Relaxed structures: AlB3N4

Hydrostatic pressure was applied to AlB3N4. The atoms and the lattice relaxed at each pressure.

AlB3N4 (Imm2), at 0.5 GPa, relaxed in PBE+D3(BJ) (VASP):
{"group": "Imm2", "cell": {"a": 2.638, "b": 12.493, "c": 4.708}, "sites": [["Al", "2b", 0, 0.5, 0.0206], ["B", "2a", 0, 0, 0.0158], ["B", "4d", 0, 0.2506, 0.319], ["N", "2a", 0, 0, 0.306], ["N", "2b", 0, 0.5, 0.3811], ["N", "4d", 0, 0.2482, 0.6526]]}

AlB3N4 (Imm2), at 1 GPa, relaxed in PBE+D3(BJ) (VASP):
{"group": "Imm2", "cell": {"a": 2.637, "b": 12.332, "c": 4.706}, "sites": [["Al", "2b", 0, 0.5, 0.9793], ["B", "2a", 0, 0, 0.9842], ["B", "4d", 0, 0.2507, 0.681], ["N", "2a", 0, 0, 0.6941], ["N", "2b", 0, 0.5, 0.6188], ["N", "4d", 0, 0.248, 0.3475]]}

AlB3N4 (Imm2), at 2 GPa, relaxed in PBE+D3(BJ) (VASP):
{"group": "Imm2", "cell": {"a": 2.634, "b": 12.066, "c": 4.703}, "sites": [["Al", "2b", 0, 0.5, 0.0208], ["B", "2a", 0, 0, 0.0158], ["B", "4d", 0, 0.2508, 0.319], ["N", "2a", 0, 0, 0.3058], ["N", "2b", 0, 0.5, 0.3812], ["N", "4d", 0, 0.2477, 0.6525]]}
